Relaxed structures: PtNiSi2

Biaxial strain was applied to PtNiSi2 in the (001) plane. Positive strain is tensile. Indices refer to the conventional cell of the ordered crystal (Pm). The atoms and the rest of the lattice relaxed, so that the only stress is the imposed one.

PtNiSi2 (Pm), relaxed in r2SCAN (VASP):
{"group": "Pm", "cell": {"a": 5.358, "b": 3.462, "c": 11.659, "beta": 90.15}, "sites": [["Ni", "1a", 0.0035, 0, 0.899], ["Ni", "1a", 0.005, 0, 0.4066], ["Ni", "1a", 0.5007, 0, 0.8449], ["Ni", "1b", 0.994, 0.5, 0.5981], ["Pt", "1a", 0.5031, 0, 0.3541], ["Pt", "1b", 0.0025, 0.5, 0.0876], ["Pt", "1b", 0.4961, 0.5, 0.658], ["Pt", "1b", 0.5038, 0.5, 0.1515], ["Si", "1a", 0.1651, 0, 0.7141], ["Si", "1a", 0.1698, 0, 0.2151], ["Si", "1a", 0.6745, 0, 0.0246], ["Si", "1a", 0.7023, 0, 0.5462], ["Si", "1b", 0.2996, 0.5, 0.4651], ["Si", "1b", 0.3184, 0.5, 0.9435], ["Si", "1b", 0.829, 0.5, 0.7948], ["Si", "1b", 0.8325, 0.5, 0.2968]]}

PtNiSi2 (Pm), relaxed in PBEsol (VASP):
{"group": "Pm", "cell": {"a": 5.34, "b": 3.459, "c": 11.584, "beta": 90.15}, "sites": [["Ni", "1a", 0.0063, 0, 0.8998], ["Ni", "1a", 0.0073, 0, 0.4077], ["Ni", "1a", 0.5033, 0, 0.8435], ["Ni", "1b", 0.9918, 0.5, 0.5973], ["Pt", "1a", 0.5055, 0, 0.3531], ["Pt", "1b", 0.0007, 0.5, 0.0868], ["Pt", "1b", 0.4938, 0.5, 0.659], ["Pt", "1b", 0.502, 0.5, 0.1522], ["Si", "1a", 0.1644, 0, 0.7129], ["Si", "1a", 0.1699, 0, 0.2142], ["Si", "1a", 0.674, 0, 0.0252], ["Si", "1a", 0.7015, 0, 0.547], ["Si", "1b", 0.3002, 0.5, 0.4645], ["Si", "1b", 0.3184, 0.5, 0.9418], ["Si", "1b", 0.8277, 0.5, 0.7966], ["Si", "1b", 0.8331, 0.5, 0.2982]]}

PtNiSi2 (Pm), -1.6% biaxial strain in the (001) plane, relaxed in r2SCAN (VASP):
{"group": "Pm", "cell": {"a": 5.272, "b": 3.407, "c": 11.85, "beta": 90.18}, "sites": [["Ni", "1a", 0.0043, 0, 0.899], ["Ni", "1a", 0.0066, 0, 0.4056], ["Ni", "1a", 0.5029, 0, 0.8449], ["Ni", "1b", 0.9935, 0.5, 0.5997], ["Pt", "1a", 0.5044, 0, 0.3548], ["Pt", "1b", 0.0017, 0.5, 0.0869], ["Pt", "1b", 0.4953, 0.5, 0.6573], ["Pt", "1b", 0.5029, 0.5, 0.1518], ["Si", "1a", 0.1641, 0, 0.7163], ["Si", "1a", 0.1706, 0, 0.216], ["Si", "1a", 0.6734, 0, 0.0232], ["Si", "1a", 0.704, 0, 0.5447], ["Si", "1b", 0.2987, 0.5, 0.4669], ["Si", "1b", 0.3169, 0.5, 0.9437], ["Si", "1b", 0.827, 0.5, 0.7945], ["Si", "1b", 0.834, 0.5, 0.2948]]}

PtNiSi2 (Pm), -1.6% biaxial strain in the (001) plane, relaxed in PBEsol (VASP):
{"group": "Pm", "cell": {"a": 5.254, "b": 3.404, "c": 11.786, "beta": 90.19}, "sites": [["Ni", "1a", 0.0065, 0, 0.8998], ["Ni", "1a", 0.0083, 0, 0.4068], ["Ni", "1a", 0.505, 0, 0.8435], ["Ni", "1b", 0.9918, 0.5, 0.599], ["Pt", "1a", 0.5061, 0, 0.3539], ["Pt", "1b", 0.0004, 0.5, 0.0862], ["Pt", "1b", 0.4935, 0.5, 0.6583], ["Pt", "1b", 0.5017, 0.5, 0.1525], ["Si", "1a", 0.1633, 0, 0.7152], ["Si", "1a", 0.1704, 0, 0.2152], ["Si", "1a", 0.6727, 0, 0.0237], ["Si", "1a", 0.7031, 0, 0.5453], ["Si", "1b", 0.2994, 0.5, 0.4664], ["Si", "1b", 0.317, 0.5, 0.9421], ["Si", "1b", 0.826, 0.5, 0.7961], ["Si", "1b", 0.8346, 0.5, 0.296]]}

PtNiSi2 (Pm), -0.8% biaxial strain in the (001) plane, relaxed in r2SCAN (VASP):
{"group": "Pm", "cell": {"a": 5.315, "b": 3.434, "c": 11.752, "beta": 90.16}, "sites": [["Ni", "1a", 0.0039, 0, 0.899], ["Ni", "1a", 0.0058, 0, 0.4062], ["Ni", "1a", 0.5018, 0, 0.8449], ["Ni", "1b", 0.9938, 0.5, 0.5988], ["Pt", "1a", 0.5038, 0, 0.3544], ["Pt", "1b", 0.002, 0.5, 0.0873], ["Pt", "1b", 0.4957, 0.5, 0.6577], ["Pt", "1b", 0.5033, 0.5, 0.1516], ["Si", "1a", 0.1646, 0, 0.7152], ["Si", "1a", 0.1702, 0, 0.2156], ["Si", "1a", 0.6739, 0, 0.0239], ["Si", "1a", 0.7031, 0, 0.5455], ["Si", "1b", 0.2993, 0.5, 0.466], ["Si", "1b", 0.3176, 0.5, 0.9436], ["Si", "1b", 0.828, 0.5, 0.7946], ["Si", "1b", 0.8331, 0.5, 0.2958]]}

PtNiSi2 (Pm), -0.8% biaxial strain in the (001) plane, relaxed in PBEsol (VASP):
{"group": "Pm", "cell": {"a": 5.297, "b": 3.432, "c": 11.682, "beta": 90.17}, "sites": [["Ni", "1a", 0.0065, 0, 0.8999], ["Ni", "1a", 0.0079, 0, 0.4073], ["Ni", "1a", 0.5043, 0, 0.8435], ["Ni", "1b", 0.9918, 0.5, 0.5981], ["Pt", "1a", 0.5059, 0, 0.3535], ["Pt", "1b", 0.0005, 0.5, 0.0865], ["Pt", "1b", 0.4936, 0.5, 0.6587], ["Pt", "1b", 0.5017, 0.5, 0.1523], ["Si", "1a", 0.1638, 0, 0.714], ["Si", "1a", 0.1701, 0, 0.2147], ["Si", "1a", 0.6734, 0, 0.0244], ["Si", "1a", 0.7022, 0, 0.5461], ["Si", "1b", 0.3, 0.5, 0.4654], ["Si", "1b", 0.3177, 0.5, 0.942], ["Si", "1b", 0.8269, 0.5, 0.7964], ["Si", "1b", 0.8338, 0.5, 0.2971]]}

PtNiSi2 (Pm), +0.8% biaxial strain in the (001) plane, relaxed in r2SCAN (VASP):
{"group": "Pm", "cell": {"a": 5.401, "b": 3.49, "c": 11.57, "beta": 90.14}, "sites": [["Ni", "1a", 0.0028, 0, 0.8989], ["Ni", "1a", 0.0041, 0, 0.4068], ["Ni", "1a", 0.4993, 0, 0.845], ["Ni", "1b", 0.9944, 0.5, 0.5974], ["Pt", "1a", 0.5024, 0, 0.3539], ["Pt", "1b", 0.003, 0.5, 0.0878], ["Pt", "1b", 0.4967, 0.5, 0.6584], ["Pt", "1b", 0.5044, 0.5, 0.1514], ["Si", "1a", 0.1656, 0, 0.7132], ["Si", "1a", 0.1695, 0, 0.2146], ["Si", "1a", 0.675, 0, 0.0253], ["Si", "1a", 0.7018, 0, 0.5469], ["Si", "1b", 0.2999, 0.5, 0.4643], ["Si", "1b", 0.3192, 0.5, 0.9434], ["Si", "1b", 0.8298, 0.5, 0.7951], ["Si", "1b", 0.8319, 0.5, 0.2978]]}

PtNiSi2 (Pm), +0.8% biaxial strain in the (001) plane, relaxed in PBEsol (VASP):
{"group": "Pm", "cell": {"a": 5.382, "b": 3.487, "c": 11.489, "beta": 90.13}, "sites": [["Ni", "1a", 0.006, 0, 0.8998], ["Ni", "1a", 0.0065, 0, 0.4081], ["Ni", "1a", 0.5024, 0, 0.8436], ["Ni", "1b", 0.9918, 0.5, 0.5967], ["Pt", "1a", 0.505, 0, 0.3529], ["Pt", "1b", 0.001, 0.5, 0.087], ["Pt", "1b", 0.4939, 0.5, 0.6594], ["Pt", "1b", 0.5024, 0.5, 0.1522], ["Si", "1a", 0.165, 0, 0.7118], ["Si", "1a", 0.1697, 0, 0.2136], ["Si", "1a", 0.6747, 0, 0.0259], ["Si", "1a", 0.7009, 0, 0.5478], ["Si", "1b", 0.3003, 0.5, 0.4636], ["Si", "1b", 0.3192, 0.5, 0.9416], ["Si", "1b", 0.8287, 0.5, 0.7968], ["Si", "1b", 0.8326, 0.5, 0.2991]]}

PtNiSi2 (Pm), +1.6% biaxial strain in the (001) plane, relaxed in r2SCAN (VASP):
{"group": "Pm", "cell": {"a": 5.444, "b": 3.517, "c": 11.483, "beta": 90.13}, "sites": [["Ni", "1a", 0.002, 0, 0.8988], ["Ni", "1a", 0.0031, 0, 0.407], ["Ni", "1a", 0.4977, 0, 0.8451], ["Ni", "1b", 0.9947, 0.5, 0.5967], ["Pt", "1a", 0.5015, 0, 0.3538], ["Pt", "1b", 0.0038, 0.5, 0.088], ["Pt", "1b", 0.4972, 0.5, 0.6588], ["Pt", "1b", 0.5053, 0.5, 0.1514], ["Si", "1a", 0.1661, 0, 0.7122], ["Si", "1a", 0.1693, 0, 0.214], ["Si", "1a", 0.6756, 0, 0.0259], ["Si", "1a", 0.7012, 0, 0.5477], ["Si", "1b", 0.3, 0.5, 0.4636], ["Si", "1b", 0.32, 0.5, 0.9432], ["Si", "1b", 0.831, 0.5, 0.7952], ["Si", "1b", 0.8315, 0.5, 0.2986]]}

PtNiSi2 (Pm), +1.6% biaxial strain in the (001) plane, relaxed in PBEsol (VASP):
{"group": "Pm", "cell": {"a": 5.425, "b": 3.515, "c": 11.397, "beta": 90.13}, "sites": [["Ni", "1a", 0.0055, 0, 0.8997], ["Ni", "1a", 0.0058, 0, 0.4083], ["Ni", "1a", 0.5011, 0, 0.8437], ["Ni", "1b", 0.9919, 0.5, 0.596], ["Pt", "1a", 0.5044, 0, 0.3528], ["Pt", "1b", 0.0015, 0.5, 0.0871], ["Pt", "1b", 0.4943, 0.5, 0.6597], ["Pt", "1b", 0.5029, 0.5, 0.1521], ["Si", "1a", 0.1655, 0, 0.7107], ["Si", "1a", 0.1696, 0, 0.213], ["Si", "1a", 0.6754, 0, 0.0267], ["Si", "1a", 0.7006, 0, 0.5487], ["Si", "1b", 0.3003, 0.5, 0.4627], ["Si", "1b", 0.3198, 0.5, 0.9413], ["Si", "1b", 0.8293, 0.5, 0.7972], ["Si", "1b", 0.832, 0.5, 0.3001]]}

PtNiSi2 (Pm), +1.6% biaxial strain in the (001) plane, other dimensions held, relaxed in r2SCAN (VASP):
{"group": "Pm", "cell": {"a": 5.444, "b": 3.517, "c": 11.659, "beta": 90.15}, "sites": [["Ni", "1a", 0.0011, 0, 0.8984], ["Ni", "1a", 0.0021, 0, 0.4059], ["Ni", "1a", 0.4979, 0, 0.8459], ["Ni", "1b", 0.9959, 0.5, 0.5978], ["Pt", "1a", 0.5002, 0, 0.3543], ["Pt", "1b", 0.0047, 0.5, 0.0884], ["Pt", "1b", 0.4984, 0.5, 0.6578], ["Pt", "1b", 0.5061, 0.5, 0.1512], ["Si", "1a", 0.1677, 0, 0.7134], ["Si", "1a", 0.1706, 0, 0.2143], ["Si", "1a", 0.6764, 0, 0.0258], ["Si", "1a", 0.7018, 0, 0.5466], ["Si", "1b", 0.2994, 0.5, 0.4643], ["Si", "1b", 0.3184, 0.5, 0.9441], ["Si", "1b", 0.8296, 0.5, 0.7945], ["Si", "1b", 0.8297, 0.5, 0.2975]]}

PtNiSi2 (Pm), +1.6% biaxial strain in the (001) plane, other dimensions held, relaxed in PBEsol (VASP):
{"group": "Pm", "cell": {"a": 5.425, "b": 3.515, "c": 11.583, "beta": 90.15}, "sites": [["Ni", "1a", 0.0043, 0, 0.8993], ["Ni", "1a", 0.0048, 0, 0.4071], ["Ni", "1a", 0.5011, 0, 0.8445], ["Ni", "1b", 0.9933, 0.5, 0.5971], ["Pt", "1a", 0.503, 0, 0.3533], ["Pt", "1b", 0.0025, 0.5, 0.0875], ["Pt", "1b", 0.4956, 0.5, 0.6588], ["Pt", "1b", 0.5038, 0.5, 0.152], ["Si", "1a", 0.1672, 0, 0.7121], ["Si", "1a", 0.171, 0, 0.2133], ["Si", "1a", 0.6761, 0, 0.0265], ["Si", "1a", 0.7014, 0, 0.5475], ["Si", "1b", 0.2997, 0.5, 0.4635], ["Si", "1b", 0.3181, 0.5, 0.9423], ["Si", "1b", 0.8278, 0.5, 0.7965], ["Si", "1b", 0.8303, 0.5, 0.2989]]}
